Trigonal Co3Ge2Te2 from first principles

Co3Ge2Te2 was built from Co3Sn2S2 (R-3m) by replacing Sn by Ge, then replacing S by Te.

How was it computed?
We optimised the atoms and lattice with plane-wave PBEsol in GPAW, keeping the symmetry. We then ran rSCAN (VASP) on the result. For comparison we relaxed it with the machine-learned potential MACE-MPA-0.

Computing times, on virtual CPUs of a shared Intel Xeon server
Method | k-points | One run
PBEsol (GPAW) | 9×9×9 | 2.8 min on 8 CPUs
rSCAN (VASP) | 9×9×9 | not given
MACE-MPA-0 | n/a | under 1 s on 1 CPU
One run is the wall time to compute the 7-atom cell from scratch, at fixed geometry with those k-points, plus any analysis of its bands, orbitals and charges, which differs between methods.

A machine-learned potential finds that this structure, once disturbed, distorts and gains at least 133 meV per atom. The spins were started parallel, and another order may lie lower.

Where are the atoms?
data_Co3Ge2Te2
_symmetry_space_group_name_H-M 'R-3m'
_symmetry_Int_Tables_number 166
_cell_length_a 5.202
_cell_length_b 5.202
_cell_length_c 14.492
_cell_angle_alpha 90
_cell_angle_beta 90
_cell_angle_gamma 120
loop_
_atom_site_label
_atom_site_fract_x
_atom_site_fract_y
_atom_site_fract_z
Te1 0 0 0.2975
Co1 0 0.5 0.5
Ge1 0 0 0.5
Ge2 0 0 0

What does the calculation predict?
Property | PBEsol | MACE-MPA-0 | rSCAN
Formation energy (eV/atom) | 0.112 | 0.122 | n/a
Spin moment per atom (μB) | 0.08 | n/a | 0.60
Volume per atom (Å³) | 16.17 | 17.43 | n/a
Bulk modulus (GPa) | n/a | 71 | n/a

It has no band gap in PBEsol, and the states at the Fermi level are mainly Co d. Local-orbital LDA in the program CP2K has no result, as it failed a test of convergence.

What is known of its stability?
At 0 K, MACE-MPA-0 finds it unstable, with imaginary vibration at the zone centre (down to 107i cm⁻¹). In PBEsol it is unstable against its elements.